Relaxed structures: SrLa5In4

Films of SrLa5In4 with (110) faces were cut to different thicknesses. Each has the bulk's composition, and bare surfaces. Indices refer to the conventional cell of the ordered crystal (P4/mmm). The in-plane lattice was held at the bulk's, and all atoms relaxed.

The (110) surface of SrLa5In4 (P4/mmm), 5.5 Å film, relaxed in r2SCAN:
20
Lattice="22.0434 0 0 0 5.5978 0 0 0 15.7546" pbc="T T F"
La 7.059 0 6.196
La 14.985 0 6.196
La 11.022 0 6.423
Sr 0 2.799 6.441
In 5.317 2.799 6.398
In 16.727 2.799 6.398
La 3.519 0 6.572
La 18.525 0 6.572
In 8.865 2.799 6.684
In 13.178 2.799 6.684
In 8.865 0 9.07
In 13.178 0 9.07
La 3.519 2.799 9.183
La 18.525 2.799 9.183
Sr 0 0 9.314
La 11.022 2.799 9.332
In 5.317 0 9.357
In 16.727 0 9.357
La 7.059 2.799 9.558
La 14.985 2.799 9.558

The (110) surface of SrLa5In4 (P4/mmm), 5.5 Å film, relaxed in PBEsol:
20
Lattice="21.3233 0 0 0 5.5083 0 0 0 15.7546" pbc="T T F"
La 6.833 0 6.212
La 14.491 0 6.212
La 10.662 0 6.398
Sr 0 2.754 6.468
In 5.133 2.754 6.463
In 16.191 2.754 6.463
La 3.346 0 6.585
La 17.977 0 6.585
In 8.6 2.754 6.702
In 12.724 2.754 6.702
In 8.6 0 9.053
In 12.724 0 9.053
La 3.346 2.754 9.17
La 17.977 2.754 9.17
Sr 0 0 9.287
In 5.133 0 9.292
In 16.191 0 9.292
La 10.662 2.754 9.357
La 6.833 2.754 9.543
La 14.491 2.754 9.543

The (110) surface of SrLa5In4 (P4/mmm), 8.3 Å film, relaxed in r2SCAN:
30
Lattice="22.0434 0 0 0 5.5978 0 0 0 18.5092" pbc="T T F"
La 7.057 0 6.253
La 14.987 0 6.253
Sr 0 2.799 6.308
In 5.208 2.799 6.286
In 16.835 2.799 6.286
In 8.956 2.799 6.5
In 13.087 2.799 6.5
La 3.532 0 6.586
La 11.022 0 6.602
La 18.512 0 6.586
Sr 0 0 9.255
In 5.201 0 9.255
In 8.857 0 9.255
In 13.187 0 9.255
In 16.842 0 9.255
La 3.068 2.799 9.255
La 6.922 2.799 9.255
La 11.022 2.799 9.255
La 15.121 2.799 9.255
La 18.976 2.799 9.255
La 3.532 0 11.924
La 11.022 0 11.907
La 18.512 0 11.924
In 8.956 2.799 12.009
In 13.087 2.799 12.009
Sr 0 2.799 12.202
In 5.208 2.799 12.223
In 16.835 2.799 12.223
La 7.057 0 12.256
La 14.987 0 12.256

The (110) surface of SrLa5In4 (P4/mmm), 8.3 Å film, relaxed in PBEsol:
30
Lattice="21.3233 0 0 0 5.5083 0 0 0 18.5092" pbc="T T F"
La 6.804 0 6.32
La 14.519 0 6.32
Sr 0 2.754 6.353
In 4.961 2.754 6.364
In 16.362 2.754 6.364
In 8.681 2.754 6.521
In 12.642 2.754 6.521
La 10.662 0 6.614
La 3.301 0 6.679
La 18.022 0 6.679
Sr 0 0 9.255
In 5.034 0 9.255
In 8.578 0 9.255
In 12.746 0 9.255
In 16.289 0 9.255
La 2.921 2.754 9.255
La 6.725 2.754 9.255
La 10.662 2.754 9.255
La 14.599 2.754 9.255
La 18.402 2.754 9.255
La 3.301 0 11.83
La 18.022 0 11.83
La 10.662 0 11.895
In 8.681 2.754 11.988
In 12.642 2.754 11.988
In 4.961 2.754 12.145
In 16.362 2.754 12.145
La 6.804 0 12.19
La 14.519 0 12.19
Sr 0 2.754 12.156

The (110) surface of SrLa5In4 (P4/mmm), 11.0 Å film, relaxed in r2SCAN:
40
Lattice="22.0434 0 0 0 5.5978 0 0 0 21.2639" pbc="T T F"
Sr 0 2.799 6.104
In 5.177 2.799 6.278
In 16.867 2.799 6.278
La 11.022 0 6.395
La 3.508 0 6.459
La 6.909 0 6.456
La 15.134 0 6.456
La 18.535 0 6.459
In 8.962 2.799 6.578
In 13.081 2.799 6.578
Sr 0 0 9.06
In 8.974 0 9.106
In 13.069 0 9.106
La 3.047 2.799 9.12
La 18.996 2.799 9.12
In 4.896 0 9.299
In 17.147 0 9.299
La 6.977 2.799 9.328
La 15.067 2.799 9.328
La 11.022 2.799 9.382
La 6.977 0 11.936
La 11.022 0 11.882
La 15.067 0 11.936
In 4.896 2.799 11.965
In 17.147 2.799 11.965
La 3.047 0 12.144
La 18.996 0 12.144
Sr 0 2.799 12.204
In 8.974 2.799 12.158
In 13.069 2.799 12.158
In 8.962 0 14.686
In 13.081 0 14.686
La 3.508 2.799 14.805
La 6.909 2.799 14.808
La 15.134 2.799 14.808
La 18.535 2.799 14.805
La 11.022 2.799 14.869
In 5.177 0 14.986
In 16.867 0 14.986
Sr 0 0 15.16

The (110) surface of SrLa5In4 (P4/mmm), 11.0 Å film, relaxed in PBEsol:
40
Lattice="21.3233 0 0 0 5.5083 0 0 0 21.2639" pbc="T T F"
La 10.662 0 6.32
Sr 0 2.754 6.267
La 6.764 0 6.365
La 14.559 0 6.365
In 4.958 2.754 6.536
In 16.365 2.754 6.536
La 3.249 0 6.599
La 18.074 0 6.599
In 8.72 2.754 6.592
In 12.603 2.754 6.592
In 8.735 0 9.038
In 12.588 0 9.038
Sr 0 0 9.122
In 4.855 0 9.264
In 16.468 0 9.264
La 2.919 2.754 9.268
La 18.404 2.754 9.268
La 6.841 2.754 9.351
La 10.662 2.754 9.404
La 14.482 2.754 9.351
La 6.841 0 11.912
La 10.662 0 11.86
La 14.482 0 11.912
La 2.919 0 11.995
La 18.404 0 11.995
In 4.855 2.754 12
In 16.468 2.754 12
Sr 0 2.754 12.142
In 8.735 2.754 12.226
In 12.588 2.754 12.226
In 4.958 0 14.728
In 8.72 0 14.672
In 12.603 0 14.672
In 16.365 0 14.728
La 3.249 2.754 14.665
La 18.074 2.754 14.665
La 6.764 2.754 14.899
La 10.662 2.754 14.944
La 14.559 2.754 14.899
Sr 0 0 14.997
